Relaxed structures from a DFT study of Na on In's site in ZnInGaO4 (R3m); ordered model

They can include metastable forms, forms that only their symmetry keeps from distorting, and reference structures, such as a clean host or a free molecule. Many lattices were held, and may come from another functional.

A supercell with the defect (9 Ga, 8 In, 1 Na, 36 O and 9 Zn atoms, charge -2), relaxed in r2SCAN:
63
Lattice="-4.9757 -8.6182 0 -9.9514 0 0 3.3171 -3.8303 -8.603" pbc="T T T"
Zn -0.004 -9.573 -8.599
Zn -3.317 -3.834 -8.599
O -8.29 -10.531 -8.057
O -4.987 -10.538 -8.06
O -6.645 -7.666 -8.06
O -1.649 -10.541 -8.016
O -3.304 -7.653 -8.047
O -0.005 -7.656 -8.037
O -4.978 -4.775 -8.016
O -1.657 -4.794 -8.037
O 1.661 -4.786 -8.038
Ga -8.285 -10.53 -6.083
Ga -4.983 -10.533 -6.088
O -9.931 -9.572 -6.131
O -6.635 -9.577 -6.132
O -3.34 -9.573 -6.141
Ga -9.948 -7.663 -6.06
Ga -6.637 -7.668 -6.088
Ga -3.323 -7.665 -6.068
O -8.29 -6.721 -6.134
O -4.984 -6.727 -6.141
O -1.66 -6.705 -6.071
Ga -1.658 -4.785 -6.06
O -6.641 -3.835 -6.068
O -3.302 -3.816 -6.131
O -0.012 -3.82 -6.134
Ga -11.612 -10.53 -6.037
Ga -8.3 -4.793 -6.038
Ga -4.972 -4.793 -6.037
O -11.612 -10.386 -4.16
O -6.634 -7.683 -4.151
O -8.417 -4.86 -4.155
O -4.849 -4.864 -4.16
O -0.019 -1.905 -4.151
O -9.942 -7.667 -4.117
O -3.329 -7.669 -4.119
O -1.658 -4.777 -4.117
O -3.296 -1.904 -4.15
In -11.611 -6.705 -3.056
Na -6.632 -3.831 -3.052
In -13.253 -9.606 -3.035
In -9.964 -9.604 -3.041
In -6.631 -9.575 -3.042
In -8.27 -6.675 -3.035
In -4.993 -6.676 -3.034
In -9.915 -3.826 -3.035
In -3.347 -3.829 -3.041
O -11.607 -8.595 -1.959
O -8.292 -8.618 -1.991
O -4.971 -8.616 -1.983
O -9.971 -5.757 -1.973
O -3.295 -5.755 -1.959
O -1.657 -2.873 -1.991
O -4.844 -2.798 -1.956
O -6.629 -5.896 -1.938
O -8.419 -2.795 -1.939
Zn -8.293 -8.623 -0.022
Zn -4.973 -8.616 -0.01
Zn -9.952 -5.744 -0.02
Zn -6.627 -5.745 -0.025
Zn -8.289 -2.865 -0.025
Zn -4.975 -2.872 -0.049
Zn -1.664 -2.869 -0.022

A supercell with the defect (25 Ga, 24 In, 1 Na, 100 O and 25 Zn atoms, charge -2), relaxed in r2SCAN:
175
Lattice="-8.2929 -4.7879 8.603 0 9.5758 8.603 -8.2929 4.7879 -8.603" pbc="T T T"
Zn -8.293 4.788 -8.569
O -8.293 4.788 -6.106
Ga -9.96 3.826 -6.046
Ga -6.626 3.826 -6.046
Ga -8.293 6.713 -6.046
O -10.079 3.757 -4.172
O -6.507 3.757 -4.172
O -8.293 6.851 -4.172
Na -8.292 4.788 -3.056
In -13.256 1.922 -3.036
In -3.33 1.922 -3.036
In -9.928 1.952 -3.048
In -6.658 1.952 -3.048
In -11.567 4.79 -3.048
In -5.019 4.79 -3.048
In -9.932 7.622 -3.048
In -6.654 7.622 -3.048
In -8.293 10.518 -3.036
O -11.625 2.864 -1.968
O -4.961 2.864 -1.968
O -8.293 8.635 -1.968
O -8.293 2.713 -1.948
O -10.089 5.825 -1.948
O -6.496 5.825 -1.948
Zn -13.259 0 0.012
Zn -3.327 0 0.012
Zn -14.923 2.881 0.012
Zn -11.594 2.882 -0.012
Zn -8.293 2.877 -0.046
Zn -4.992 2.882 -0.012
Zn -1.663 2.881 0.012
Zn -9.948 5.743 -0.046
Zn -6.638 5.743 -0.046
Zn -8.293 8.6 -0.012
Zn -9.957 11.483 0.012
Zn -6.629 11.483 0.012
O -13.252 1.925 0.537
O -3.334 1.925 0.537
O -8.293 10.514 0.537
O -9.95 1.91 0.572
O -6.636 1.91 0.572
O -11.614 4.792 0.572
O -8.293 4.788 0.564
O -4.972 4.792 0.572
O -9.957 7.662 0.572
O -6.629 7.662 0.572
Ga -11.607 -0.954 2.534
Ga -8.293 -0.958 2.532
Ga -4.978 -0.954 2.534
O -13.243 0.016 2.453
O -9.944 -0.002 2.522
O -6.642 -0.002 2.522
O -3.342 0.016 2.453
Ga -13.253 1.924 2.515
Ga -9.947 1.916 2.529
Ga -6.639 1.916 2.529
Ga -3.332 1.924 2.515
O -14.9 2.886 2.453
O -11.594 2.882 2.509
O -8.293 2.876 2.527
O -4.992 2.882 2.509
O -1.685 2.886 2.453
Ga -14.923 4.788 2.534
Ga -11.607 4.792 2.529
Ga -8.293 4.788 2.521
Ga -4.979 4.792 2.529
Ga -1.663 4.788 2.534
O -9.949 5.744 2.527
O -6.637 5.744 2.527
O -13.266 5.752 2.522
O -3.319 5.752 2.522
Ga -13.269 7.661 2.532
Ga -9.953 7.656 2.529
Ga -6.633 7.656 2.529
Ga -3.317 7.661 2.532
O -11.615 8.613 2.522
O -8.293 8.6 2.509
O -4.971 8.613 2.522
Ga -11.608 10.529 2.534
Ga -8.293 10.516 2.515
Ga -4.977 10.529 2.534
O -9.95 11.461 2.453
O -6.636 11.461 2.453
O -11.602 -0.956 4.483
O -8.293 -0.964 4.49
O -4.984 -0.956 4.483
O -13.249 1.926 4.451
O -9.948 1.917 4.483
O -6.638 1.917 4.483
O -3.337 1.926 4.451
O -14.922 4.794 4.483
O -11.607 4.79 4.483
O -8.293 4.788 4.485
O -4.979 4.79 4.483
O -1.664 4.794 4.483
O -13.274 7.664 4.49
O -9.952 7.657 4.483
O -6.634 7.657 4.483
O -3.311 7.664 4.49
O -11.613 10.526 4.483
O -8.293 10.511 4.451
O -4.973 10.526 4.483
In -8.293 -2.873 5.581
In -9.958 -0.002 5.558
In -6.628 -0.002 5.558
In -11.623 2.865 5.552
In -8.293 2.872 5.553
In -4.963 2.865 5.552
In -13.274 5.741 5.558
In -9.952 5.746 5.553
In -6.633 5.746 5.553
In -3.312 5.741 5.558
In -14.927 8.618 5.581
In -11.609 8.625 5.558
In -8.293 8.633 5.552
In -4.977 8.625 5.558
In -1.659 8.618 5.581
O -9.95 -1.915 6.631
O -6.636 -1.915 6.631
O -11.594 0.958 6.612
O -8.293 0.959 6.617
O -4.992 0.958 6.612
O -13.26 3.844 6.612
O -9.952 3.83 6.619
O -6.634 3.83 6.619
O -3.326 3.844 6.612
O -14.926 6.704 6.631
O -11.608 6.702 6.617
O -8.293 6.703 6.619
O -4.978 6.702 6.617
O -1.66 6.704 6.631
O -13.27 9.574 6.631
O -9.96 9.562 6.612
O -6.626 9.562 6.612
O -3.316 9.574 6.631
Zn -11.624 0.958 8.577
Zn -8.293 0.963 8.59
Zn -4.962 0.958 8.577
Zn -13.275 3.818 8.577
Zn -9.954 3.829 8.591
Zn -6.632 3.829 8.591
Zn -3.31 3.818 8.577
Zn -11.605 6.7 8.59
Zn -8.293 6.706 8.591
Zn -4.981 6.7 8.59
Zn -9.944 9.588 8.577
Zn -6.641 9.588 8.577
O -8.293 -2.864 9.166
O -9.954 0.025 9.155
O -6.632 0.025 9.155
O -11.608 2.874 9.161
O -8.293 2.88 9.164
O -4.978 2.874 9.161
O -13.248 5.731 9.155
O -9.945 5.742 9.164
O -6.641 5.742 9.164
O -3.338 5.731 9.155
O -14.919 8.614 9.166
O -11.587 8.608 9.155
O -8.293 8.616 9.161
O -4.999 8.608 9.155
O -1.666 8.614 9.166
O -8.293 0.96 11.117
Ga -8.293 2.871 11.142
O -9.95 3.831 11.12
O -6.636 3.831 11.12
Ga -9.953 5.746 11.142
Ga -6.633 5.746 11.142
O -11.607 6.702 11.117
O -8.293 6.701 11.12
O -4.978 6.702 11.117
O -8.293 2.874 13.097
O -9.95 5.745 13.097
O -6.636 5.745 13.097
O -8.293 4.788 15.246

A supercell with the defect (9 Ga, 8 In, 1 Na, 36 O and 9 Zn atoms, charge -2), relaxed in HSE06:
63
Lattice="-4.9688 -8.6062 0 -9.9376 0 0 3.3125 -3.825 -8.6122" pbc="T T T"
Zn -0.004 -9.56 -8.611
Zn -3.313 -3.828 -8.61
O -8.279 -10.516 -8.057
O -4.981 -10.524 -8.059
O -6.636 -7.656 -8.059
O -3.301 -7.642 -8.051
O -1.647 -10.527 -8.013
O -0.003 -7.645 -8.036
O -4.973 -4.767 -8.012
O -1.655 -4.785 -8.037
O 1.659 -4.778 -8.036
Ga -8.274 -10.515 -6.083
Ga -4.977 -10.518 -6.089
O -9.915 -9.557 -6.129
O -6.626 -9.564 -6.131
O -3.338 -9.558 -6.139
Ga -9.933 -7.652 -6.061
Ga -6.628 -7.659 -6.089
Ga -3.319 -7.654 -6.071
O -8.278 -6.712 -6.131
O -4.977 -6.719 -6.139
O -1.659 -6.696 -6.074
Ga -1.656 -4.777 -6.061
O -6.632 -3.83 -6.058
O -3.296 -3.81 -6.129
O -0.014 -3.814 -6.131
Ga -11.596 -10.514 -6.035
Ga -8.289 -4.786 -6.034
Ga -4.965 -4.786 -6.035
O -11.596 -10.359 -4.164
O -6.625 -7.673 -4.153
O -8.417 -4.86 -4.158
O -4.832 -4.864 -4.164
O -3.292 -1.901 -4.152
O -0.02 -1.902 -4.153
O -9.93 -7.655 -4.118
O -3.323 -7.656 -4.121
O -1.657 -4.773 -4.118
In -11.596 -6.696 -3.061
Na -6.625 -3.825 -3.054
In -13.237 -9.59 -3.043
In -9.95 -9.589 -3.048
In -6.623 -9.562 -3.05
In -8.26 -6.668 -3.042
In -4.986 -6.669 -3.043
In -9.904 -3.82 -3.042
In -3.342 -3.823 -3.048
O -11.592 -8.583 -1.969
O -8.279 -8.606 -2.003
O -4.965 -8.605 -1.995
O -9.958 -5.75 -1.984
O -3.291 -5.748 -1.969
O -1.655 -2.867 -2.002
O -4.825 -2.787 -1.963
O -6.62 -5.903 -1.946
O -8.421 -2.782 -1.946
Zn -4.966 -2.866 -0.051
Zn -8.281 -8.611 -0.026
Zn -4.967 -8.604 -0.014
Zn -9.939 -5.737 -0.023
Zn -6.619 -5.74 -0.029
Zn -8.281 -2.86 -0.029
Zn -1.661 -2.864 -0.025

A supercell with the defect (9 Ga, 8 In, 1 Na, 36 O and 9 Zn atoms, charge -2), relaxed in PBEsol:
63
Lattice="-4.9748 -8.6167 0 -9.9497 0 0 3.3166 -3.8296 -8.5971" pbc="T T T"
Zn -0.004 -9.571 -8.591
Zn -3.317 -3.832 -8.591
O -8.289 -10.528 -8.054
O -4.987 -10.536 -8.055
O -6.644 -7.666 -8.055
O -1.649 -10.539 -8.009
O -3.304 -7.651 -8.045
O -0.005 -7.654 -8.032
O -4.978 -4.773 -8.009
O -1.657 -4.792 -8.032
O 1.661 -4.784 -8.031
Ga -8.284 -10.528 -6.076
Ga -4.983 -10.531 -6.082
O -9.928 -9.57 -6.127
O -6.634 -9.576 -6.126
O -3.341 -9.571 -6.139
Ga -9.946 -7.662 -6.055
Ga -6.636 -7.668 -6.082
Ga -3.323 -7.664 -6.065
O -8.288 -6.72 -6.13
O -4.983 -6.727 -6.139
O -1.66 -6.704 -6.066
Ga -1.658 -4.784 -6.055
O -6.64 -3.835 -6.061
O -3.301 -3.815 -6.128
O -0.013 -3.819 -6.13
Ga -11.61 -10.527 -6.029
Ga -8.299 -4.792 -6.028
Ga -4.971 -4.792 -6.029
O -11.611 -10.382 -4.154
O -4.848 -4.864 -4.153
O -9.941 -7.666 -4.11
O -6.633 -7.681 -4.144
O -3.33 -7.667 -4.114
O -8.418 -4.86 -4.148
O -1.659 -4.777 -4.111
O -3.296 -1.904 -4.143
O -0.019 -1.905 -4.144
In -11.611 -6.704 -3.053
In -13.254 -9.602 -3.029
In -9.962 -9.601 -3.036
In -6.631 -9.573 -3.035
In -8.27 -6.676 -3.03
In -4.992 -6.678 -3.03
In -9.916 -3.825 -3.03
Na -6.633 -3.83 -3.04
In -3.345 -3.828 -3.037
O -11.606 -8.595 -1.956
O -8.291 -8.616 -1.986
O -4.971 -8.615 -1.978
O -9.97 -5.756 -1.972
O -3.296 -5.754 -1.956
O -1.657 -2.872 -1.986
O -4.844 -2.797 -1.953
O -6.629 -5.897 -1.935
O -8.42 -2.793 -1.935
Zn -8.291 -8.621 -0.019
Zn -4.972 -8.614 -0.006
Zn -9.951 -5.743 -0.02
Zn -6.626 -5.746 -0.024
Zn -8.291 -2.863 -0.023
Zn -4.972 -2.869 -0.047
Zn -1.663 -2.868 -0.019
